Relaxed structures: Cu2HgSnS4

Biaxial strain was applied to Cu2HgSnS4 in the (001) plane. Positive strain is tensile. The atoms and the rest of the lattice relaxed, so that the only stress is the imposed one.

Cu2HgSnS4 (I-42m), relaxed in BEEF-vdW (VASP):
{"group": "I-42m", "cell": {"a": 5.7, "c": 11.112}, "sites": [["Cu", "4d", 0, 0.5, 0.25], ["Hg", "2a", 0, 0, 0], ["S", "8i", 0.2383, 0.2383, 0.6408], ["Sn", "2b", 0, 0, 0.5]]}

Cu2HgSnS4 (I-42m), relaxed in LDA (SIESTA):
{"group": "I-42m", "cell": {"a": 5.525, "c": 10.766}, "sites": [["Cu", "4d", 0, 0.5, 0.25], ["Hg", "2a", 0, 0, 0], ["S", "8i", 0.2436, 0.2436, 0.6435], ["Sn", "2b", 0, 0, 0.5]]}

Cu2HgSnS4 (I-42m), -1.5% biaxial strain in the (001) plane, relaxed in r2SCAN (our DFT code):
{"group": "I-42m", "cell": {"a": 5.504, "c": 11.151}, "sites": [["Cu", "4d", 0, 0.5, 0.25], ["Hg", "2a", 0, 0, 0], ["S", "8i", 0.2403, 0.2403, 0.6407], ["Sn", "2b", 0, 0, 0.5]]}

Cu2HgSnS4 (I-42m), -1.5% biaxial strain in the (001) plane, relaxed in PBEsol (our DFT code):
{"group": "I-42m", "cell": {"a": 5.45, "c": 11.107}, "sites": [["Cu", "4d", 0, 0.5, 0.25], ["Hg", "2a", 0, 0, 0], ["S", "8i", 0.2426, 0.2426, 0.6423], ["Sn", "2b", 0, 0, 0.5]]}

Cu2HgSnS4 (I-42m), -1.5% biaxial strain in the (001) plane, relaxed in r2SCAN+SOC (our DFT code):
{"group": "I-42m", "cell": {"a": 5.493, "c": 11.159}, "sites": [["Cu", "4d", 0, 0.5, 0.25], ["Hg", "2a", 0, 0, 0], ["S", "8i", 0.241, 0.241, 0.6403], ["Sn", "2b", 0, 0, 0.5]]}

Cu2HgSnS4 (I-42m), -1.5% biaxial strain in the (001) plane, relaxed in HSE06 (our DFT code):
{"group": "I-42m", "cell": {"a": 5.528, "c": 11.183}, "sites": [["Cu", "4d", 0, 0.5, 0.25], ["Hg", "2a", 0, 0, 0], ["S", "8i", 0.2395, 0.2395, 0.6369], ["Sn", "2b", 0, 0, 0.5]]}

Cu2HgSnS4 (I-42m), -0.75% biaxial strain in the (001) plane, relaxed in r2SCAN (our DFT code):
{"group": "I-42m", "cell": {"a": 5.546, "c": 11.041}, "sites": [["Cu", "4d", 0, 0.5, 0.25], ["Hg", "2a", 0, 0, 0], ["S", "8i", 0.2401, 0.2401, 0.6409], ["Sn", "2b", 0, 0, 0.5]]}

Cu2HgSnS4 (I-42m), -0.75% biaxial strain in the (001) plane, relaxed in PBEsol (our DFT code):
{"group": "I-42m", "cell": {"a": 5.491, "c": 10.995}, "sites": [["Cu", "4d", 0, 0.5, 0.25], ["Hg", "2a", 0, 0, 0], ["S", "8i", 0.2425, 0.2425, 0.6426], ["Sn", "2b", 0, 0, 0.5]]}

Cu2HgSnS4 (I-42m), -0.75% biaxial strain in the (001) plane, relaxed in r2SCAN+SOC (our DFT code):
{"group": "I-42m", "cell": {"a": 5.535, "c": 11.049}, "sites": [["Cu", "4d", 0, 0.5, 0.25], ["Hg", "2a", 0, 0, 0], ["S", "8i", 0.2408, 0.2408, 0.6406], ["Sn", "2b", 0, 0, 0.5]]}

Cu2HgSnS4 (I-42m), -0.75% biaxial strain in the (001) plane, relaxed in HSE06 (our DFT code):
{"group": "I-42m", "cell": {"a": 5.57, "c": 11.076}, "sites": [["Cu", "4d", 0, 0.5, 0.25], ["Hg", "2a", 0, 0, 0], ["S", "8i", 0.2393, 0.2393, 0.637], ["Sn", "2b", 0, 0, 0.5]]}

Cu2HgSnS4 (I-42m), +0.75% biaxial strain in the (001) plane, relaxed in r2SCAN (our DFT code):
{"group": "I-42m", "cell": {"a": 5.629, "c": 10.82}, "sites": [["Cu", "4d", 0, 0.5, 0.25], ["Hg", "2a", 0, 0, 0], ["S", "8i", 0.2397, 0.2397, 0.6414], ["Sn", "2b", 0, 0, 0.5]]}

Cu2HgSnS4 (I-42m), +0.75% biaxial strain in the (001) plane, relaxed in PBEsol (our DFT code):
{"group": "I-42m", "cell": {"a": 5.574, "c": 10.772}, "sites": [["Cu", "4d", 0, 0.5, 0.25], ["Hg", "2a", 0, 0, 0], ["S", "8i", 0.2421, 0.2421, 0.6432], ["Sn", "2b", 0, 0, 0.5]]}

Cu2HgSnS4 (I-42m), +0.75% biaxial strain in the (001) plane, relaxed in r2SCAN+SOC (our DFT code):
{"group": "I-42m", "cell": {"a": 5.618, "c": 10.829}, "sites": [["Cu", "4d", 0, 0.5, 0.25], ["Hg", "2a", 0, 0, 0], ["S", "8i", 0.2404, 0.2404, 0.6411], ["Sn", "2b", 0, 0, 0.5]]}

Cu2HgSnS4 (I-42m), +0.75% biaxial strain in the (001) plane, relaxed in HSE06 (our DFT code):
{"group": "I-42m", "cell": {"a": 5.654, "c": 10.863}, "sites": [["Cu", "4d", 0, 0.5, 0.25], ["Hg", "2a", 0, 0, 0], ["S", "8i", 0.2387, 0.2387, 0.6373], ["Sn", "2b", 0, 0, 0.5]]}

Cu2HgSnS4 (I-42m), +1.5% biaxial strain in the (001) plane, relaxed in r2SCAN (our DFT code):
{"group": "I-42m", "cell": {"a": 5.671, "c": 10.709}, "sites": [["Cu", "4d", 0, 0.5, 0.25], ["Hg", "2a", 0, 0, 0], ["S", "8i", 0.2395, 0.2395, 0.6417], ["Sn", "2b", 0, 0, 0.5]]}

Cu2HgSnS4 (I-42m), +1.5% biaxial strain in the (001) plane, relaxed in PBEsol (our DFT code):
{"group": "I-42m", "cell": {"a": 5.616, "c": 10.66}, "sites": [["Cu", "4d", 0, 0.5, 0.25], ["Hg", "2a", 0, 0, 0], ["S", "8i", 0.242, 0.242, 0.6434], ["Sn", "2b", 0, 0, 0.5]]}

Cu2HgSnS4 (I-42m), +1.5% biaxial strain in the (001) plane, relaxed in BEEF-vdW (VASP):
{"group": "I-42m", "cell": {"a": 5.785, "c": 10.89}, "sites": [["Cu", "4d", 0, 0.5, 0.25], ["Hg", "2a", 0, 0, 0], ["S", "8i", 0.2378, 0.2378, 0.6414], ["Sn", "2b", 0, 0, 0.5]]}

Cu2HgSnS4 (I-42m), +1.5% biaxial strain in the (001) plane, relaxed in r2SCAN+SOC (our DFT code):
{"group": "I-42m", "cell": {"a": 5.66, "c": 10.718}, "sites": [["Cu", "4d", 0, 0.5, 0.25], ["Hg", "2a", 0, 0, 0], ["S", "8i", 0.2402, 0.2402, 0.6413], ["Sn", "2b", 0, 0, 0.5]]}

Cu2HgSnS4 (I-42m), +1.5% biaxial strain in the (001) plane, relaxed in HSE06 (our DFT code):
{"group": "I-42m", "cell": {"a": 5.696, "c": 10.756}, "sites": [["Cu", "4d", 0, 0.5, 0.25], ["Hg", "2a", 0, 0, 0], ["S", "8i", 0.2385, 0.2385, 0.6374], ["Sn", "2b", 0, 0, 0.5]]}

Cu2HgSnS4 (I-42m), +1.5% biaxial strain in the (001) plane, relaxed in LDA (SIESTA):
{"group": "I-42m", "cell": {"a": 5.608, "c": 10.535}, "sites": [["Cu", "4d", 0, 0.5, 0.25], ["Hg", "2a", 0, 0, 0], ["S", "8i", 0.2433, 0.2433, 0.6442], ["Sn", "2b", 0, 0, 0.5]]}

Cu2HgSnS4 (I-42m), +1.5% biaxial strain in the (001) plane, other dimensions held, relaxed in r2SCAN (our DFT code):
{"group": "I-42m", "cell": {"a": 5.671, "c": 10.93}, "sites": [["Cu", "4d", 0, 0.5, 0.25], ["Hg", "2a", 0, 0, 0], ["S", "8i", 0.2392, 0.2392, 0.6409], ["Sn", "2b", 0, 0, 0.5]]}

Cu2HgSnS4 (I-42m), +1.5% biaxial strain in the (001) plane, other dimensions held, relaxed in PBEsol (our DFT code):
{"group": "I-42m", "cell": {"a": 5.616, "c": 10.883}, "sites": [["Cu", "4d", 0, 0.5, 0.25], ["Hg", "2a", 0, 0, 0], ["S", "8i", 0.2418, 0.2418, 0.6428], ["Sn", "2b", 0, 0, 0.5]]}

Cu2HgSnS4 (I-42m), +1.5% biaxial strain in the (001) plane, other dimensions held, relaxed in r2SCAN+SOC (our DFT code):
{"group": "I-42m", "cell": {"a": 5.66, "c": 10.939}, "sites": [["Cu", "4d", 0, 0.5, 0.25], ["Hg", "2a", 0, 0, 0], ["S", "8i", 0.24, 0.24, 0.6406], ["Sn", "2b", 0, 0, 0.5]]}

Cu2HgSnS4 (I-42m), +1.5% biaxial strain in the (001) plane, other dimensions held, relaxed in HSE06 (our DFT code):
{"group": "I-42m", "cell": {"a": 5.696, "c": 10.971}, "sites": [["Cu", "4d", 0, 0.5, 0.25], ["Hg", "2a", 0, 0, 0], ["S", "8i", 0.2383, 0.2383, 0.6364], ["Sn", "2b", 0, 0, 0.5]]}
